Crystal record: VMoSi (P-62m)

This crystal was built from HfMoSi (P-62m) by replacing Hf by V.

How was it computed?
The geometry is from r2SCAN (VASP, 500 eV cutoff) under symmetry constraints. Values from PBEsol (VASP), the machine-learned potential MACE-MPA-0 and BEEF-vdW (VASP) follow a separate relaxation.

Computing times, on virtual CPUs of a shared Intel Xeon server
Method | k-points | One run
r2SCAN (VASP) | 6×6×10 | not given
r2SCAN (GPAW) | 6×6×10 | 2.6 min on 8 CPUs
PBEsol (VASP) | 6×6×10 | not given
BEEF-vdW (VASP) | 6×6×10 | not given
MACE-MPA-0 | n/a | under 1 s on 1 CPU
One run is the wall time to compute the 9-atom cell from scratch, at fixed geometry with those k-points, plus any analysis of its bands, orbitals and charges, which differs between methods.

BEEF-vdW is a GGA with nonlocal correlation for dispersion forces, fitted with surface chemistry in mind. The density of states is a broadened average over interpolated bands, and can be 20% or more from the value at the Fermi level itself.

Where are the atoms?
The crystal is hexagonal (P-62m). Its primitive cell in POSCAR format:
VMoSi
1.0
6.7956 0 0
-3.3978 5.8852 0
0 0 3.1553
Si Mo V
3 3 3
Direct
0 0 0
0.6667 0.3333 0.5
0.3333 0.6667 0.5
0 0.2671 0.5
0.2671 0 0.5
0.7329 0.7329 0.5
0 0.599 0
0.599 0 0
0.401 0.401 0

What is known of its stability?
At 0 K, MACE-MPA-0 finds it unstable, with imaginary vibration in a supercell of 18 atoms (down to 50i cm⁻¹).

What does the calculation predict?
Property | Method and value
Formation energy (eV/atom) | r2SCAN gives −0.392, PBEsol gives −0.415, MACE-MPA-0 gives −0.397, BEEF-vdW gives −0.370
Volume per atom (Å³) | r2SCAN gives 14.02, PBEsol gives 13.80, MACE-MPA-0 gives 14.22, BEEF-vdW gives 14.18
Bulk modulus (GPa) | MACE-MPA-0 gives 193
Density of states within 0.4 eV of E_F (states/eV per atom) | r2SCAN gives 0.53, PBEsol gives 0.61, BEEF-vdW gives 0.64

It has no band gap in r2SCAN, and the states at the Fermi level are mainly V d and Mo d.